Relaxed structures: Sr2MgGa2As4

Shear strain was applied to Sr2MgGa2As4 between [100] and [010]. The strain is the decrease of the right angle between them, in hundredths of a radian. Indices refer to the conventional cell of the ordered crystal (C2/m). Only the atoms relaxed in the strained cells.

Sr2MgGa2As4 (C2/m), relaxed in PBEsol (VASP):
{"group": "C2/m", "cell": {"a": 15.243, "b": 4.102, "c": 7.131, "beta": 109.64}, "sites": [["As", "4i", 0.0101, 0.5, 0.7463], ["As", "4i", 0.212, 0, 0.2026], ["Ga", "4i", 0.1669, 0.5, 0.9883], ["Mg", "2a", 0, 0, 0], ["Sr", "4i", 0.1261, 0, 0.5544]]}

Sr2MgGa2As4 (C2/m), +1.5% shear strain between [100] and [010], relaxed in r2SCAN (VASP):
{"group": "P-1", "cell": {"a": 4.005, "b": 7.33, "c": 8.03, "alpha": 108.41, "beta": 103.58, "gamma": 90.28}, "sites": [["As", "2i", 0.2175, 0.2038, 0.4313], ["As", "2i", 0.4802, 0.2454, 0.9639], ["Ga", "2i", 0.3307, 0.0114, 0.666], ["Mg", "1a", 0, 0, 0], ["Sr", "2i", 0.1213, 0.543, 0.2439]]}

Sr2MgGa2As4 (C2/m), +1.5% shear strain between [100] and [010], relaxed in PBEsol (VASP):
{"group": "P-1", "cell": {"a": 4.102, "b": 7.131, "c": 7.863, "alpha": 108.93, "beta": 104.26, "gamma": 90.29}, "sites": [["As", "2i", 0.2139, 0.2025, 0.4238], ["As", "2i", 0.4894, 0.2538, 0.9797], ["Ga", "2i", 0.3314, 0.0118, 0.6662], ["Mg", "1a", 0, 0, 0], ["Sr", "2i", 0.1253, 0.5544, 0.2523]]}

Sr2MgGa2As4 (C2/m), +3% shear strain between [100] and [010], relaxed in r2SCAN (VASP):
{"group": "P-1", "cell": {"a": 4.006, "b": 7.33, "c": 8.002, "alpha": 108.41, "beta": 102.77, "gamma": 90.57}, "sites": [["As", "2i", 0.2189, 0.2038, 0.4312], ["As", "2i", 0.4786, 0.2454, 0.9638], ["Ga", "2i", 0.329, 0.0115, 0.6659], ["Mg", "1a", 0, 0, 0], ["Sr", "2i", 0.1207, 0.543, 0.2439]]}

Sr2MgGa2As4 (C2/m), +3% shear strain between [100] and [010], relaxed in PBEsol (VASP):
{"group": "P-1", "cell": {"a": 4.103, "b": 7.131, "c": 7.834, "alpha": 108.93, "beta": 103.45, "gamma": 90.58}, "sites": [["As", "2i", 0.2158, 0.2025, 0.4238], ["As", "2i", 0.489, 0.2537, 0.9796], ["Ga", "2i", 0.3297, 0.0118, 0.6661], ["Mg", "1a", 0, 0, 0], ["Sr", "2i", 0.1245, 0.5542, 0.2522]]}

Sr2MgGa2As4 (C2/m), +4.5% shear strain between [100] and [010], relaxed in r2SCAN (VASP):
{"group": "P-1", "cell": {"a": 4.006, "b": 7.33, "c": 7.973, "alpha": 108.41, "beta": 101.95, "gamma": 90.85}, "sites": [["As", "2i", 0.22, 0.2037, 0.4311], ["As", "2i", 0.4771, 0.2454, 0.9637], ["Ga", "2i", 0.3278, 0.0117, 0.6658], ["Mg", "1a", 0, 0, 0], ["Sr", "2i", 0.1202, 0.5429, 0.2439]]}

Sr2MgGa2As4 (C2/m), +4.5% shear strain between [100] and [010], relaxed in PBEsol (VASP):
{"group": "P-1", "cell": {"a": 4.103, "b": 7.131, "c": 7.805, "alpha": 108.93, "beta": 102.65, "gamma": 90.87}, "sites": [["As", "2i", 0.2178, 0.2025, 0.4238], ["As", "2i", 0.4885, 0.2536, 0.9795], ["Ga", "2i", 0.3279, 0.0119, 0.666], ["Mg", "1a", 0, 0, 0], ["Sr", "2i", 0.1237, 0.554, 0.2522]]}
